Computed properties of CaMnIrP2 (I-4m2)

This crystal was modelled from CaMnCoP2 (I-4m2; itself made from CaFe2As2 by substitution) by replacing Co by Ir.

Method
The geometry is from PBEsol (GPAW, 650 eV cutoff) under symmetry constraints. Values from the machine-learned potential SevenNet-0 follow a separate relaxation.

Computing times, on virtual CPUs of a shared server
Method | k-points | One run
PBEsol (GPAW) | 10×10×10 | 2.1 min on 6 CPUs
LAK (VASP) | 10×10×10 | not given
SevenNet-0 | n/a | under 1 s on 1 CPU
One run is the wall time to compute the 5-atom cell from scratch, at fixed geometry with those k-points, plus any analysis of its bands, orbitals and charges, which differs between methods.

The density of states is a broadened average over interpolated bands, and can be 20% or more from the value at the Fermi level itself. The properties listed below are for a state with no moment on Mn. The formation energy's elemental references include antiferromagnetic fcc Mn and orthorhombic P.

Structure
The crystal is tetragonal (I-4m2). Its primitive cell in POSCAR format:
CaMnIrP2
1.0
0 -3.9629 0
3.9629 0 0
1.9814 -1.9814 4.82
P Ca Mn Ir
2 1 1 1
Direct
0.1298 0.1298 0.7404
0.8702 0.8702 0.2596
0.5 0.5 0
0.25 0.75 0.5
0.75 0.25 0.5

Properties
Property | PBEsol | SevenNet-0
Formation energy (eV/atom) | −0.870 | −0.839
Volume per atom (Å³) | 15.14 | 15.39
Bulk modulus (GPa) | n/a | 123
Density of states at E_F (states/eV per atom) | 0.46 | n/a

It has no band gap in PBEsol, and the states at the Fermi level are mainly Mn d.

Stability
At 0 K, SevenNet-0 finds no imaginary vibration in a supercell of 40 atoms.